Relaxed structures: HfSn4S10

In HfSn4S10, every Sn atom was replaced by Ti, Zr, W or Pt. Each began in the structure of HfSn4S10, and the atoms and the lattice relaxed within its symmetry.

HfSn4S10 (C2/m), relaxed in r2SCAN+rVV10:
{"group": "C2/m", "cell": {"a": 22.37, "b": 3.653, "c": 8.755, "beta": 104.9}, "sites": [["Hf", "2c", 0, 0, 0.5], ["S", "4i", 0.017, 0, 0.2198], ["S", "4i", 0.0816, 0.5, 0.5794], ["S", "4i", 0.1169, 0.5, 0.0178], ["S", "4i", 0.1819, 0, 0.3784], ["S", "4i", 0.2176, 0, 0.8193], ["Sn", "4i", 0.0993, 0.5, 0.2978], ["Sn", "4i", 0.1996, 0, 0.0981]]}

HfSn4S10 (C2/m), relaxed in rVV10:
{"group": "C2/m", "cell": {"a": 22.553, "b": 3.721, "c": 8.797, "beta": 107.04}, "sites": [["Hf", "2c", 0, 0, 0.5], ["S", "4i", 0.015, 0, 0.2172], ["S", "4i", 0.0823, 0.5, 0.5852], ["S", "4i", 0.1148, 0.5, 0.0134], ["S", "4i", 0.184, 0, 0.3848], ["S", "4i", 0.2157, 0, 0.814], ["Sn", "4i", 0.0993, 0.5, 0.299], ["Sn", "4i", 0.1996, 0, 0.0982]]}

HfTi4S10 (C2/m), relaxed in rVV10:
{"group": "C2/m", "cell": {"a": 21.429, "b": 3.5, "c": 8.35, "beta": 104.0}, "sites": [["Hf", "2c", 0, 0, 0.5], ["S", "4i", 0.0195, 0, 0.2101], ["S", "4i", 0.0878, 0.5, 0.5787], ["S", "4i", 0.1187, 0.5, 0.0155], ["S", "4i", 0.1835, 0, 0.3763], ["S", "4i", 0.2177, 0, 0.8197], ["Ti", "4i", 0.1016, 0.5, 0.2912], ["Ti", "4i", 0.201, 0, 0.0994]]}

HfZr4S10 (C2/m), relaxed in rVV10:
{"group": "C2/m", "cell": {"a": 22.461, "b": 3.698, "c": 8.662, "beta": 106.34}, "sites": [["Hf", "2c", 0, 0, 0.5], ["S", "4i", 0.0162, 0, 0.2183], ["S", "4i", 0.0825, 0.5, 0.584], ["S", "4i", 0.1164, 0.5, 0.0172], ["S", "4i", 0.1833, 0, 0.3841], ["S", "4i", 0.2166, 0, 0.8166], ["Zr", "4i", 0.0998, 0.5, 0.3008], ["Zr", "4i", 0.1999, 0, 0.1002]]}

HfW4S10 (C2/m), unstable to distortion according to a learned potential, relaxed in rVV10:
{"group": "C2/m", "cell": {"a": 21.096, "b": 3.338, "c": 8.514, "beta": 100.48}, "sites": [["Hf", "2c", 0, 0, 0.5], ["S", "4i", 0.023, 0, 0.2125], ["S", "4i", 0.0899, 0.5, 0.5702], ["S", "4i", 0.111, 0.5, 0.9858], ["S", "4i", 0.1894, 0, 0.3963], ["S", "4i", 0.2234, 0, 0.8376], ["W", "4i", 0.1122, 0.5, 0.274], ["W", "4i", 0.1875, 0, 0.1104]]}

HfPt4S10 (C2/m), relaxed in rVV10:
{"group": "C2/m", "cell": {"a": 21.283, "b": 3.627, "c": 8.305, "beta": 108.16}, "sites": [["Hf", "2c", 0, 0, 0.5], ["Pt", "4i", 0.1001, 0.5, 0.3073], ["Pt", "4i", 0.1992, 0, 0.1012], ["S", "4i", 0.0198, 0, 0.2119], ["S", "4i", 0.0888, 0.5, 0.5973], ["S", "4i", 0.1189, 0.5, 0.0349], ["S", "4i", 0.1803, 0, 0.3762], ["S", "4i", 0.2208, 0, 0.8303]]}

HfPt4S10 (C2/m), held on the lattice of HfSn4S10, relaxed in r2SCAN+rVV10:
{"group": "C2/m", "cell": {"a": 22.371, "b": 3.653, "c": 8.754, "beta": 104.9}, "sites": [["Hf", "2c", 0, 0, 0.5], ["Pt", "4i", 0.1018, 0.5, 0.2998], ["Pt", "4i", 0.2001, 0, 0.1001], ["S", "4i", 0.0282, 0, 0.2292], ["S", "4i", 0.0829, 0.5, 0.5665], ["S", "4i", 0.1268, 0.5, 0.0497], ["S", "4i", 0.175, 0, 0.3531], ["S", "4i", 0.2265, 0, 0.8485]]}

HfPt4S10 (C2/m), held on the lattice of HfSn4S10, relaxed in rVV10:
{"group": "C2/m", "cell": {"a": 22.553, "b": 3.721, "c": 8.797, "beta": 107.04}, "sites": [["Hf", "2c", 0, 0, 0.5], ["Pt", "4i", 0.1017, 0.5, 0.301], ["Pt", "4i", 0.2001, 0, 0.1004], ["S", "4i", 0.0262, 0, 0.2271], ["S", "4i", 0.0839, 0.5, 0.5719], ["S", "4i", 0.1251, 0.5, 0.0466], ["S", "4i", 0.1766, 0, 0.3579], ["S", "4i", 0.2249, 0, 0.8448]]}
